Relaxed structures: V2Mo2Al3

In V2Mo2Al3, one Mo atom in 8 was replaced by Ta or W. All runs used one cell of 28 atoms, in which the atoms and the lattice relaxed.

V2Mo2Al3 (R-3m), relaxed in PBEsol:
{"group": "R-3m", "cell": {"a": 4.333, "c": 18.397}, "sites": [["Al", "3a", 0, 0, 0], ["Al", "6c", 0, 0, 0.1451], ["Mo", "6c", 0, 0, 0.4239], ["V", "6c", 0, 0, 0.2872]]}

V2Mo2Al3 (R-3m), relaxed in r2SCAN+D3(BJ)+SOC:
{"group": "R-3m", "cell": {"a": 4.322, "c": 18.456}, "sites": [["Al", "3a", 0, 0, 0], ["Al", "6c", 0, 0, 0.1447], ["Mo", "6c", 0, 0, 0.424], ["V", "6c", 0, 0, 0.2862]]}

V2Mo2Al3 (R-3m), relaxed in HSE06:
{"group": "R-3m", "cell": {"a": 4.315, "c": 18.681}, "sites": [["Al", "3a", 0, 0, 0], ["Al", "6c", 0, 0, 0.145], ["Mo", "6c", 0, 0, 0.4231], ["V", "6c", 0, 0, 0.2849]]}

V2Mo2Al3 (R-3m), relaxed in HISS:
{"group": "R-3m", "cell": {"a": 4.309, "c": 18.597}, "sites": [["Al", "3a", 0, 0, 0], ["Al", "6c", 0, 0, 0.1454], ["Mo", "6c", 0, 0, 0.4231], ["V", "6c", 0, 0, 0.2846]]}

Ta substituting for Mo in V2Mo2Al3 (R-3m), 1 in 8, relaxed in r2SCAN:
{"group": "R3m", "cell": {"a": 8.73, "c": 18.534}, "sites": [["Al", "3a", 0, 0, 0.3551], ["Al", "3a", 0, 0, 0.4989], ["Al", "3a", 0, 0, 0.6435], ["Al", "9b", 0.0029, 0.5014, 0.5004], ["Al", "9b", 0.167, 0.3341, 0.6884], ["Al", "9b", 0.1687, 0.3374, 0.9791], ["Mo", "3a", 0, 0, 0.0781], ["Mo", "9b", 0.0005, 0.5002, 0.924], ["Mo", "9b", 0.0009, 0.5005, 0.0757], ["Ta", "3a", 0, 0, 0.9258], ["V", "3a", 0, 0, 0.213], ["V", "3a", 0, 0, 0.7834], ["V", "9b", 0.0007, 0.5004, 0.7871], ["V", "9b", 0.0056, 0.5028, 0.2127]]}

Ta substituting for Mo in V2Mo2Al3 (R-3m), 1 in 8, relaxed in PBEsol:
{"group": "R3m", "cell": {"a": 8.709, "c": 18.358}, "sites": [["Al", "3a", 0, 0, 0.3545], ["Al", "3a", 0, 0, 0.4989], ["Al", "3a", 0, 0, 0.6436], ["Al", "9b", 0.0032, 0.5016, 0.5004], ["Al", "9b", 0.1668, 0.3336, 0.6881], ["Al", "9b", 0.1687, 0.3374, 0.9796], ["Mo", "3a", 0, 0, 0.0779], ["Mo", "9b", 0.0004, 0.5002, 0.924], ["Mo", "9b", 0.0011, 0.5006, 0.0756], ["Ta", "3a", 0, 0, 0.9258], ["V", "3a", 0, 0, 0.2115], ["V", "3a", 0, 0, 0.7841], ["V", "9b", 0.0006, 0.5003, 0.7883], ["V", "9b", 0.005, 0.5025, 0.2118]]}

Ta substituting for Mo in V2Mo2Al3 (R-3m), 1 in 8, relaxed in r2SCAN+D3(BJ)+SOC:
{"group": "R3m", "cell": {"a": 8.686, "c": 18.42}, "sites": [["Al", "3a", 0, 0, 0.3552], ["Al", "3a", 0, 0, 0.499], ["Al", "3a", 0, 0, 0.6436], ["Al", "9b", 0.0029, 0.5014, 0.5004], ["Al", "9b", 0.167, 0.3341, 0.6884], ["Al", "9b", 0.1687, 0.3373, 0.979], ["Mo", "3a", 0, 0, 0.078], ["Mo", "9b", 0.0005, 0.5002, 0.9242], ["Mo", "9b", 0.0009, 0.5004, 0.0756], ["Ta", "3a", 0, 0, 0.9258], ["V", "3a", 0, 0, 0.213], ["V", "3a", 0, 0, 0.7835], ["V", "9b", 0.0007, 0.5004, 0.7871], ["V", "9b", 0.0054, 0.5027, 0.2127]]}

Ta substituting for Mo in V2Mo2Al3 (R-3m), 1 in 8, relaxed in HSE06:
{"group": "R3m", "cell": {"a": 8.666, "c": 18.687}, "sites": [["Al", "3a", 0, 0, 0.1441], ["Al", "3a", 0, 0, 0.8552], ["Al", "3a", 0, 0, 0.9989], ["Al", "9b", 0.0022, 0.5011, 0.0003], ["Al", "9b", 0.1672, 0.3344, 0.1881], ["Al", "9b", 0.1691, 0.3381, 0.4793], ["Mo", "3a", 0, 0, 0.5792], ["Mo", "9b", 0.0008, 0.5004, 0.5767], ["Mo", "9b", 0.0009, 0.5005, 0.4233], ["Ta", "3a", 0, 0, 0.4251], ["V", "3a", 0, 0, 0.2824], ["V", "3a", 0, 0, 0.7147], ["V", "9b", 0.0009, 0.5004, 0.2851], ["V", "9b", 0.0076, 0.5038, 0.714]]}

Ta substituting for Mo in V2Mo2Al3 (R-3m), 1 in 8, relaxed in HISS:
{"group": "R3m", "cell": {"a": 8.65, "c": 18.661}, "sites": [["Al", "3a", 0, 0, 0.3552], ["Al", "3a", 0, 0, 0.4993], ["Al", "3a", 0, 0, 0.6447], ["Al", "9b", 0.0016, 0.5008, 0.5002], ["Al", "9b", 0.1673, 0.3346, 0.6877], ["Al", "9b", 0.169, 0.338, 0.9796], ["Mo", "3a", 0, 0, 0.0791], ["Mo", "9b", 0.0007, 0.5004, 0.0768], ["Mo", "9b", 0.0015, 0.5007, 0.9234], ["Ta", "3a", 0, 0, 0.9241], ["V", "3a", 0, 0, 0.2155], ["V", "3a", 0, 0, 0.7818], ["V", "9b", 0.0005, 0.5002, 0.7845], ["V", "9b", 0.008, 0.504, 0.2144]]}

W substituting for Mo in V2Mo2Al3 (R-3m), 1 in 8, relaxed in r2SCAN:
{"group": "R3m", "cell": {"a": 8.685, "c": 18.6}, "sites": [["Al", "3a", 0, 0, 0.3554], ["Al", "3a", 0, 0, 0.4999], ["Al", "3a", 0, 0, 0.6446], ["Al", "9b", 0.0006, 0.5003, 0.5001], ["Al", "9b", 0.1669, 0.3338, 0.6885], ["Al", "9b", 0.1669, 0.3338, 0.9781], ["Mo", "3a", 0, 0, 0.0761], ["Mo", "9b", 0.0002, 0.5001, 0.9238], ["Mo", "9b", 0.1667, 0.3334, 0.4094], ["V", "3a", 0, 0, 0.2144], ["V", "3a", 0, 0, 0.7855], ["V", "9b", 0.0002, 0.5001, 0.7861], ["V", "9b", 0.0002, 0.5001, 0.214], ["W", "3a", 0, 0, 0.9241]]}

W substituting for Mo in V2Mo2Al3 (R-3m), 1 in 8, relaxed in PBEsol:
{"group": "R3m", "cell": {"a": 8.662, "c": 18.418}, "sites": [["Al", "3a", 0, 0, 0.3551], ["Al", "3a", 0, 0, 0.4999], ["Al", "3a", 0, 0, 0.6447], ["Al", "9b", 0.0007, 0.5004, 0.5001], ["Al", "9b", 0.1668, 0.3336, 0.6883], ["Al", "9b", 0.167, 0.334, 0.9785], ["Mo", "3a", 0, 0, 0.0761], ["Mo", "9b", 0.0001, 0.5, 0.076], ["Mo", "9b", 0.0002, 0.5001, 0.9239], ["V", "3a", 0, 0, 0.2132], ["V", "3a", 0, 0, 0.7862], ["V", "9b", 0.0001, 0.5001, 0.7872], ["V", "9b", 0.0001, 0.5001, 0.2129], ["W", "3a", 0, 0, 0.9242]]}

W substituting for Mo in V2Mo2Al3 (R-3m), 1 in 8, relaxed in r2SCAN+D3(BJ)+SOC:
{"group": "R3m", "cell": {"a": 8.646, "c": 18.46}, "sites": [["Al", "3a", 0, 0, 0.3554], ["Al", "3a", 0, 0, 0.4999], ["Al", "3a", 0, 0, 0.6445], ["Al", "9b", 0.0006, 0.5003, 0.5001], ["Al", "9b", 0.1669, 0.3337, 0.6885], ["Al", "9b", 0.1669, 0.3338, 0.9781], ["Mo", "3a", 0, 0, 0.076], ["Mo", "9b", 0.0002, 0.5001, 0.924], ["Mo", "9b", 0.1667, 0.3333, 0.4092], ["V", "3a", 0, 0, 0.2142], ["V", "3a", 0, 0, 0.7856], ["V", "9b", 0.0002, 0.5001, 0.7863], ["V", "9b", 0.0002, 0.5001, 0.2138], ["W", "3a", 0, 0, 0.9243]]}

W substituting for Mo in V2Mo2Al3 (R-3m), 1 in 8, relaxed in HSE06:
{"group": "R3m", "cell": {"a": 8.633, "c": 18.673}, "sites": [["Al", "3a", 0, 0, 0.1452], ["Al", "3a", 0, 0, 0.855], ["Al", "3a", 0, 0, 0.9999], ["Al", "9b", 0.0003, 0.5002, 0.0001], ["Al", "9b", 0.1669, 0.3338, 0.188], ["Al", "9b", 0.1671, 0.3342, 0.4785], ["Mo", "3a", 0, 0, 0.5767], ["Mo", "9b", 0.0001, 0.5001, 0.4232], ["Mo", "9b", 0.1667, 0.3334, 0.9101], ["V", "3a", 0, 0, 0.285], ["V", "3a", 0, 0, 0.7152], ["V", "9b", 0.0002, 0.5001, 0.2851], ["V", "9b", 0.0007, 0.5003, 0.7149], ["W", "3a", 0, 0, 0.4234]]}

W substituting for Mo in V2Mo2Al3 (R-3m), 1 in 8, relaxed in HISS:
{"group": "R3m", "cell": {"a": 8.622, "c": 18.596}, "sites": [["Al", "3a", 0, 0, 0.3547], ["Al", "3a", 0, 0, 0.5], ["Al", "3a", 0, 0, 0.6455], ["Al", "9b", 0.0003, 0.5002, 0.5001], ["Al", "9b", 0.1669, 0.3338, 0.6878], ["Al", "9b", 0.1671, 0.3341, 0.9788], ["Mo", "3a", 0, 0, 0.0766], ["Mo", "9b", 0.0002, 0.5001, 0.9232], ["Mo", "9b", 0.1667, 0.3334, 0.4101], ["V", "3a", 0, 0, 0.2155], ["V", "3a", 0, 0, 0.7847], ["V", "9b", 0.0002, 0.5001, 0.7847], ["V", "9b", 0.0008, 0.5004, 0.2152], ["W", "3a", 0, 0, 0.9233]]}
